Relaxed structures: Mg3Cu8Zn

One point defect at a time was put into Mg3Cu8Zn: Cu vacancy (site 2 of 6); Zn-on-Cu antisite (site 2 of 6); Cu vacancy (site 5 of 6). The perfect cell has 36 atoms. Its lattice was held, and the atoms relaxed.

A neutral Cu vacancy (site 2 of 6) in Mg3Cu8Zn (Cm), 36-atom cell, relaxed in r2SCAN:
35
Lattice="0.0029 8.4777 0.0081 -7.3434 4.2364 -0.0081 2.462 1.4214 7.929" pbc="T T T"
Cu -4.904 5.645 0.437
Cu 0.014 5.643 0.442
Cu -2.447 9.904 0.442
Zn 0.002 2.835 0.892
Zn -2.451 7.061 0.902
Zn -4.885 11.298 0.892
Cu -2.42 2.82 2.411
Cu -6.136 4.933 2.441
Cu -3.685 4.929 2.401
Cu -1.225 4.97 2.406
Cu -4.914 7.058 2.401
Cu 0.006 7.088 2.428
Cu -6.108 9.208 2.411
Cu -3.649 9.168 2.406
Cu -1.199 9.175 2.428
Mg 0.009 2.843 3.824
Mg -2.452 7.06 3.819
Mg -4.874 11.3 3.824
Cu -2.442 4.25 4.393
Cu -4.881 8.475 4.393
Mg -4.885 5.656 4.911
Mg 0.009 5.66 4.909
Mg -2.435 9.892 4.909
Cu -1.216 3.519 6.375
Cu 1.243 3.523 6.39
Cu -2.419 5.659 6.39
Cu -3.649 7.79 6.39
Cu -1.192 7.788 6.368
Cu 1.217 7.789 6.39
Cu -4.901 9.902 6.375
Cu 0.014 9.873 6.39
Cu -3.668 12.029 6.39
Mg 2.462 1.421 7.927
Mg 0.016 5.658 7.92
Mg -2.433 9.899 7.92

A neutral Cu vacancy (site 2 of 6) in Mg3Cu8Zn (Cm), 36-atom cell, relaxed in PBEsol:
35
Lattice="0.0034 8.4485 0.0076 -7.3183 4.2214 -0.0076 2.453 1.4162 7.904" pbc="T T T"
Mg 0.003 8.448 0.01
Cu -4.886 5.626 0.435
Cu 0.012 5.626 0.44
Cu -2.437 9.867 0.44
Zn 0.002 2.826 0.889
Zn -2.442 7.037 0.895
Zn -4.867 11.259 0.889
Cu -2.413 2.811 2.402
Cu -6.115 4.916 2.435
Cu -3.672 4.913 2.393
Cu -1.221 4.952 2.397
Cu -4.896 7.034 2.393
Cu 0.006 7.063 2.423
Cu -3.637 9.137 2.397
Cu -1.195 9.144 2.423
Cu -6.087 9.175 2.402
Mg 0.008 2.831 3.813
Mg -2.442 7.036 3.807
Mg -4.859 11.262 3.813
Cu -2.434 4.234 4.379
Cu -4.865 8.445 4.379
Mg -4.871 5.635 4.896
Mg 0.009 5.642 4.894
Mg -2.425 9.857 4.894
Cu -1.189 7.76 6.344
Cu -1.212 3.508 6.357
Cu 1.239 3.512 6.371
Cu -2.412 5.639 6.371
Cu -3.638 7.761 6.371
Cu 1.213 7.762 6.366
Cu 0.014 9.84 6.366
Cu -4.883 9.866 6.357
Cu -3.654 11.986 6.371
Mg 0.016 5.638 7.895
Mg -2.424 9.864 7.895

A neutral Zn-on-Cu antisite (site 2 of 6) in Mg3Cu8Zn (Cm), 36-atom cell, relaxed in r2SCAN:
36
Lattice="0.0029 8.4777 0.0081 -7.3434 4.2364 -0.0081 2.462 1.4214 7.929" pbc="T T T"
Cu -4.895 5.65 0.435
Cu 0.004 5.651 0.442
Cu -2.445 9.892 0.442
Zn 0.001 2.818 0.893
Zn -2.443 7.066 0.887
Zn -4.899 11.305 0.893
Cu -2.44 2.83 2.396
Cu -6.11 4.949 2.39
Cu -3.665 4.947 2.4
Cu -1.218 4.949 2.404
Cu -4.889 7.066 2.4
Cu 0.008 7.062 2.404
Cu -6.11 9.186 2.396
Cu -3.663 9.184 2.404
Cu -1.22 9.19 2.404
Mg 0.008 2.855 3.822
Mg -2.459 7.056 3.82
Mg -4.864 11.294 3.822
Cu -2.437 4.242 4.394
Cu -4.885 8.482 4.394
Zn 0.01 8.482 4.404
Mg 0.009 5.629 4.918
Mg -4.864 5.668 4.908
Mg -2.461 9.907 4.918
Cu -1.218 3.538 6.398
Cu 1.238 3.539 6.396
Cu -2.437 5.654 6.394
Cu -3.663 7.777 6.394
Cu -1.213 7.776 6.405
Cu 1.239 7.776 6.407
Cu -4.885 9.89 6.398
Cu 0.013 9.899 6.407
Cu -3.656 12.017 6.396
Mg 2.46 1.42 7.921
Mg 0.015 5.662 7.922
Mg -2.43 9.897 7.922

A neutral Zn-on-Cu antisite (site 2 of 6) in Mg3Cu8Zn (Cm), 36-atom cell, relaxed in PBEsol:
36
Lattice="0.0034 8.4485 0.0076 -7.3183 4.2214 -0.0076 2.453 1.4162 7.904" pbc="T T T"
Cu -4.878 5.63 0.434
Cu 0.004 5.631 0.441
Cu -2.436 9.858 0.441
Zn 0.001 2.809 0.889
Zn -2.434 7.041 0.885
Zn -4.882 11.266 0.889
Cu -2.432 2.82 2.389
Cu -6.089 4.931 2.383
Cu -3.653 4.929 2.391
Cu -1.214 4.932 2.396
Cu -4.873 7.042 2.391
Cu 0.008 7.038 2.395
Cu -6.089 9.154 2.389
Cu -3.651 9.152 2.396
Cu -1.216 9.158 2.395
Mg 0.008 2.846 3.809
Mg -2.452 7.031 3.807
Mg -4.846 11.254 3.809
Cu -2.429 4.228 4.381
Cu -4.868 8.452 4.381
Zn 0.01 8.453 4.39
Mg -4.846 5.649 4.894
Mg 0.009 5.608 4.903
Mg -2.454 9.873 4.903
Cu -1.214 3.525 6.377
Cu 1.234 3.527 6.376
Cu -2.428 5.634 6.375
Cu -1.209 7.749 6.385
Cu 1.234 7.749 6.387
Cu -3.65 7.75 6.375
Cu -4.869 9.856 6.377
Cu 0.013 9.864 6.387
Cu -3.644 11.975 6.376
Mg 2.451 1.415 7.896
Mg 0.015 5.642 7.897
Mg -2.422 9.862 7.897

A neutral Cu vacancy (site 5 of 6) in Mg3Cu8Zn (Cm), 36-atom cell, relaxed in r2SCAN:
35
Lattice="0.0029 8.4777 0.0081 -7.3434 4.2364 -0.0081 2.462 1.4214 7.929" pbc="T T T"
Mg -7.321 4.25 -0.007
Mg -2.464 4.246 0.009
Cu -0.017 5.641 0.442
Cu -2.443 9.915 0.447
Cu -4.817 5.6 0.488
Zn -0.025 2.847 0.887
Zn -2.425 7.101 0.884
Zn -4.923 11.272 0.87
Cu -2.482 2.862 2.401
Cu -6.072 4.935 2.399
Cu -1.267 4.964 2.404
Cu -4.85 7.03 2.4
Cu 0.007 7.068 2.403
Cu -6.119 9.167 2.394
Cu -3.664 9.183 2.4
Cu -1.209 9.201 2.409
Mg 0.008 2.83 3.816
Mg -2.428 7.073 3.834
Mg -4.889 11.299 3.815
Cu -2.462 4.259 4.369
Cu -4.878 8.458 4.394
Cu 0.025 8.49 4.401
Mg -4.891 5.66 4.909
Mg 0.001 5.654 4.903
Mg -2.44 9.902 4.906
Cu -1.225 3.54 6.394
Cu 1.236 3.543 6.396
Cu -2.438 5.655 6.393
Cu -3.652 7.773 6.423
Cu -1.199 7.779 6.417
Cu 1.235 7.78 6.398
Cu -4.879 9.885 6.39
Cu 0.007 9.905 6.399
Cu -3.668 12.014 6.376
Mg -2.433 9.874 7.922

A neutral Cu vacancy (site 5 of 6) in Mg3Cu8Zn (Cm), 36-atom cell, relaxed in PBEsol:
35
Lattice="0.0034 8.4485 0.0076 -7.3183 4.2214 -0.0076 2.453 1.4162 7.904" pbc="T T T"
Mg -7.296 4.235 -0.006
Mg -2.455 4.232 0.012
Cu -0.015 5.623 0.442
Cu -2.434 9.879 0.445
Cu -4.793 5.576 0.489
Zn -0.022 2.835 0.884
Zn -2.417 7.076 0.88
Zn -4.905 11.231 0.868
Cu -2.479 2.855 2.392
Cu -6.049 4.916 2.392
Cu -1.267 4.95 2.394
Cu -4.83 7.004 2.393
Cu 0.007 7.044 2.395
Cu -6.1 9.133 2.387
Cu -3.652 9.151 2.392
Cu -1.205 9.172 2.4
Mg 0.005 2.822 3.802
Mg -2.423 7.046 3.818
Mg -4.871 11.263 3.801
Cu -2.456 4.245 4.355
Cu -4.861 8.429 4.38
Cu 0.023 8.461 4.386
Mg -4.875 5.64 4.893
Mg 0.002 5.635 4.889
Mg -2.432 9.866 4.891
Cu -1.221 3.528 6.374
Cu 1.232 3.53 6.376
Cu -2.43 5.635 6.373
Cu -3.639 7.745 6.406
Cu -1.196 7.751 6.395
Cu 1.231 7.753 6.378
Cu -4.862 9.851 6.371
Cu 0.007 9.869 6.379
Cu -3.654 11.973 6.358
Mg -2.425 9.839 7.898
